Relaxed structures: TiNbGe

In TiNbGe, one Nb atom in 10 was replaced by Sn or W. All runs used one cell of 30 atoms, in which the atoms and the lattice relaxed.

TiNbGe (I4/mmm), relaxed in r2SCAN:
{"group": "I4/mmm", "cell": {"a": 3.775, "c": 14.282}, "sites": [["Ge", "4e", 0, 0, 0.3567], ["Nb", "4c", 0, 0.5, 0], ["Ti", "4e", 0, 0, 0.1742]]}

TiNbGe (I4/mmm), relaxed in PBEsol:
{"group": "I4/mmm", "cell": {"a": 3.742, "c": 14.191}, "sites": [["Ge", "4e", 0, 0, 0.3567], ["Nb", "4c", 0, 0.5, 0], ["Ti", "4e", 0, 0, 0.1743]]}

TiNbGe (I4/mmm), relaxed in HSE06:
{"group": "I4/mmm", "cell": {"a": 3.762, "c": 14.225}, "sites": [["Ge", "4e", 0, 0, 0.3573], ["Nb", "4c", 0, 0.5, 0], ["Ti", "4e", 0, 0, 0.175]]}

Sn substituting for Nb in TiNbGe (I4/mmm), 1 in 10, relaxed in r2SCAN:
{"group": "C2/m", "cell": {"a": 11.712, "b": 14.316, "c": 8.33, "beta": 132.53}, "sites": [["Ge", "4g", 0, 0.1422, 0], ["Ge", "8j", 0.1009, 0.3571, 0.3998], ["Ge", "8j", 0.2067, 0.1468, 0.8101], ["Nb", "2d", 0, 0.5, 0.5], ["Nb", "4i", 0.0975, 0.5, 0.8972], ["Nb", "4i", 0.1039, 0, 0.9032], ["Nb", "4i", 0.1998, 0.5, 0.2977], ["Nb", "4i", 0.2013, 0, 0.2987], ["Sn", "2c", 0, 0, 0.5], ["Ti", "4g", 0, 0.3248, 0], ["Ti", "8j", 0.1013, 0.1753, 0.3996], ["Ti", "8j", 0.1987, 0.3272, 0.7974]]}

Sn substituting for Nb in TiNbGe (I4/mmm), 1 in 10, relaxed in PBEsol:
{"group": "C2/m", "cell": {"a": 11.492, "b": 14.228, "c": 8.196, "beta": 131.43}, "sites": [["Ge", "4g", 0, 0.1426, 0], ["Ge", "8j", 0.1008, 0.3569, 0.3994], ["Ge", "8j", 0.2067, 0.147, 0.8105], ["Nb", "2d", 0, 0.5, 0.5], ["Nb", "4i", 0.0985, 0.5, 0.8979], ["Nb", "4i", 0.1041, 0, 0.9049], ["Nb", "4i", 0.1983, 0.5, 0.2962], ["Nb", "4i", 0.2013, 0, 0.2998], ["Sn", "2c", 0, 0, 0.5], ["Ti", "4g", 0, 0.325, 0], ["Ti", "8j", 0.1011, 0.1752, 0.4002], ["Ti", "8j", 0.1987, 0.3272, 0.7967]]}

Sn substituting for Nb in TiNbGe (I4/mmm), 1 in 10, relaxed in HSE06:
{"group": "C2/m", "cell": {"a": 11.649, "b": 14.258, "c": 8.287, "beta": 132.35}, "sites": [["Ge", "4h", 0, 0.3582, 0.5], ["Ge", "8j", 0.1007, 0.1425, 0.8997], ["Ge", "8j", 0.2069, 0.3536, 0.3102], ["Nb", "2a", 0, 0, 0], ["Nb", "4i", 0.0974, 0, 0.3973], ["Nb", "4i", 0.1036, 0.5, 0.4025], ["Nb", "4i", 0.2004, 0, 0.7986], ["Nb", "4i", 0.2014, 0.5, 0.7978], ["Sn", "2b", 0, 0.5, 0], ["Ti", "4h", 0, 0.1759, 0.5], ["Ti", "8j", 0.1015, 0.3239, 0.8998], ["Ti", "8j", 0.199, 0.1736, 0.2978]]}

W substituting for Nb in TiNbGe (I4/mmm), 1 in 10, relaxed in r2SCAN:
{"group": "C2/m", "cell": {"a": 11.855, "b": 14.226, "c": 8.397, "beta": 134.33}, "sites": [["Ge", "4g", 0, 0.1436, 0], ["Ge", "8j", 0.099, 0.3573, 0.4002], ["Ge", "8j", 0.2001, 0.1435, 0.8006], ["Nb", "2c", 0, 0, 0.5], ["Nb", "4i", 0.0978, 0, 0.8976], ["Nb", "4i", 0.1014, 0.5, 0.8976], ["Nb", "4i", 0.1996, 0.5, 0.2988], ["Nb", "4i", 0.2029, 0, 0.3012], ["Ti", "4g", 0, 0.3268, 0], ["Ti", "8j", 0.1008, 0.1741, 0.4008], ["Ti", "8j", 0.1991, 0.3267, 0.7981], ["W", "2d", 0, 0.5, 0.5]]}

W substituting for Nb in TiNbGe (I4/mmm), 1 in 10, relaxed in PBEsol:
{"group": "C2/m", "cell": {"a": 11.66, "b": 14.142, "c": 8.276, "beta": 133.53}, "sites": [["Ge", "4g", 0, 0.1437, 0], ["Ge", "8j", 0.0991, 0.3573, 0.4002], ["Ge", "8j", 0.1999, 0.1436, 0.8005], ["Nb", "2c", 0, 0, 0.5], ["Nb", "4i", 0.098, 0, 0.8977], ["Nb", "4i", 0.1014, 0.5, 0.8982], ["Nb", "4i", 0.1997, 0.5, 0.2989], ["Nb", "4i", 0.2024, 0, 0.3007], ["Ti", "4g", 0, 0.3267, 0], ["Ti", "8j", 0.1008, 0.1742, 0.4008], ["Ti", "8j", 0.1992, 0.3266, 0.7983], ["W", "2d", 0, 0.5, 0.5]]}

W substituting for Nb in TiNbGe (I4/mmm), 1 in 10, relaxed in HSE06:
{"group": "C2/m", "cell": {"a": 11.803, "b": 14.178, "c": 8.362, "beta": 134.23}, "sites": [["Ge", "4h", 0, 0.357, 0.5], ["Ge", "8j", 0.099, 0.1422, 0.9003], ["Ge", "8j", 0.2001, 0.3571, 0.3006], ["Nb", "2b", 0, 0.5, 0], ["Nb", "4i", 0.098, 0.5, 0.3977], ["Nb", "4i", 0.1015, 0, 0.3978], ["Nb", "4i", 0.1995, 0, 0.7991], ["Nb", "4i", 0.2027, 0.5, 0.8011], ["Ti", "4h", 0, 0.174, 0.5], ["Ti", "8j", 0.1007, 0.3251, 0.9006], ["Ti", "8j", 0.1992, 0.1742, 0.2982], ["W", "2a", 0, 0, 0]]}
